Crystal record: ZrNbCSi (Pmm2)

ZrNbCSi was derived from ZrTiCSi (Pmm2; itself made from TiSi by substitution) by replacing Ti by Nb.

Method
VASP relaxed the cell in r2SCAN, with PBE PAW potentials (C, Si, Zr_sv, Nb_sv), a 520 eV cutoff, Gaussian smearing of 0.1 eV. That geometry also served for PBE+SOC (GPAW). A copy was also relaxed with PBEsol (VASP) and the machine-learned potential PET-MAD-S 1.6.

Computing times, on virtual CPUs of a shared server
Method | k-points | One run
r2SCAN (VASP) | 11×6×5 | not given
r2SCAN (GPAW) | 11×6×5 | 3.6 min on 8 CPUs
PBEsol (VASP) | 11×6×5 | not given
PBE+SOC (GPAW) | 11×6×5 | 2.5 min on 4 CPUs
TPSS (Quantum ESPRESSO) | 11×6×5 | not given
PET-MAD-S 1.6 | n/a | under 1 s on 1 CPU
One run is the wall time to compute the 8-atom cell from scratch, at fixed geometry with those k-points, plus any analysis of its bands, orbitals and charges, which differs between methods.

The density of states is a broadened average over interpolated bands, and can be 20% or more from the value at the Fermi level itself. The formation energy's elemental references include diamond-cubic C.

Structure
{"space_group": "Pmm2 (No. 25)", "abc_angstrom": [3.148, 5.987, 6.618], "angles": [90, 90, 90], "sites": [["C", "2h", 0.5, 0.2479, 0.134], ["Si", "2g", 0, 0.2055, 0.6619], ["Nb", "1c", 0.5, 0, 0.3804], ["Nb", "1a", 0, 0, 0.0261], ["Zr", "1b", 0, 0.5, 0.991], ["Zr", "1d", 0.5, 0.5, 0.4169]]}

Stability
At 0 K, PET-MAD-S 1.6 finds it unstable, with imaginary vibration in a supercell of 16 atoms (down to 62i cm⁻¹).

Properties
Formation energy (eV/atom): r2SCAN gives −0.331, PBEsol gives −0.310, PET-MAD-S 1.6 gives −0.332
Volume per atom (Å³): r2SCAN gives 15.59, PBEsol gives 15.20, PET-MAD-S 1.6 gives 15.59
Bulk modulus (GPa): PET-MAD-S 1.6 gives 148
Density of states within 0.4 eV of E_F (states/eV per atom): r2SCAN gives 0.46, PBEsol gives 0.52, PBE+SOC gives 0.52

It has no band gap in r2SCAN, and the states at the Fermi level are mainly Nb d and Zr d.